Relaxed structures: TiMoN2

Films of TiMoN2 with (11-20) faces were cut to different thicknesses. Each has the bulk's composition, and bare surfaces. The in-plane lattice was held at the bulk's, and all atoms relaxed.

The (11-20) surface of TiMoN2 (P-6m2), 4.3 Å film, relaxed in PBEsol (Quantum ESPRESSO):
12
Lattice="5.3397 0 0 0 4.9652 0 0 0 15.8684" pbc="T T F"
N 1.354 2.504 6.548
N 3.986 2.504 6.548
Ti 0 3.87 6.598
Mo 2.67 1.062 6.728
Ti 0 1.579 7.934
Mo 2.67 3.484 7.934
N 1.243 4.906 7.934
N 4.096 4.906 7.934
Mo 2.67 1.062 9.14
N 1.354 2.504 9.321
N 3.986 2.504 9.321
Ti 0 3.87 9.27

The (11-20) surface of TiMoN2 (P-6m2), 5.7 Å film, relaxed in PBEsol (Quantum ESPRESSO):
16
Lattice="5.3397 0 0 0 4.9652 0 0 0 17.3026" pbc="T T F"
N 1.35 2.506 6.513
N 3.99 2.506 6.513
Ti 0 3.883 6.595
Mo 2.67 1.048 6.673
Ti 0 1.583 7.88
Mo 2.67 3.397 7.904
N 1.316 4.951 7.92
N 4.023 4.951 7.92
Mo 2.67 0.915 9.399
N 1.316 2.469 9.383
N 4.023 2.469 9.383
Ti 0 4.066 9.423
Mo 2.67 3.531 10.63
Ti 0 1.401 10.708
N 1.35 0.023 10.79
N 3.99 0.023 10.79

The (11-20) surface of TiMoN2 (P-6m2), 7.2 Å film, relaxed in PBEsol (Quantum ESPRESSO):
20
Lattice="5.3397 0 0 0 4.9652 0 0 0 18.7368" pbc="T T F"
N 1.359 2.515 6.501
N 3.981 2.515 6.501
Ti 0 3.886 6.588
Mo 2.67 1.04 6.651
Ti 0 1.619 7.875
Mo 2.67 3.397 7.905
N 1.334 4.962 7.927
N 4.006 4.962 7.927
Mo 2.67 0.803 9.368
N 1.342 2.463 9.368
N 3.998 2.463 9.368
Ti 0 4.064 9.368
Mo 2.67 3.397 10.832
N 1.334 4.962 10.809
N 4.006 4.962 10.809
Ti 0 1.619 10.861
Mo 2.67 1.04 12.086
Ti 0 3.886 12.149
N 1.359 2.515 12.235
N 3.981 2.515 12.235

The (11-20) surface of TiMoN2 (P-6m2), 8.6 Å film, relaxed in PBEsol (Quantum ESPRESSO):
24
Lattice="5.3397 0 0 0 4.9652 0 0 0 20.1709" pbc="T T F"
N 1.355 2.517 6.495
N 3.985 2.517 6.495
Ti 0 3.895 6.588
Mo 2.67 1.041 6.672
Ti 0 1.626 7.852
Mo 2.67 3.401 7.894
N 1.335 4.964 7.935
N 4.004 4.964 7.935
Mo 2.67 0.812 9.397
N 1.339 2.458 9.375
N 4 2.458 9.375
Ti 0 4.103 9.362
Ti 0 1.62 10.809
Mo 2.67 3.295 10.774
N 1.339 4.94 10.796
N 4 4.94 10.796
N 1.335 2.481 12.236
N 4.004 2.481 12.236
Mo 2.67 0.919 12.277
Ti 0 4.109 12.319
Mo 2.67 3.524 13.499
Ti 0 1.412 13.583
N 1.355 0.035 13.676
N 3.985 0.035 13.676
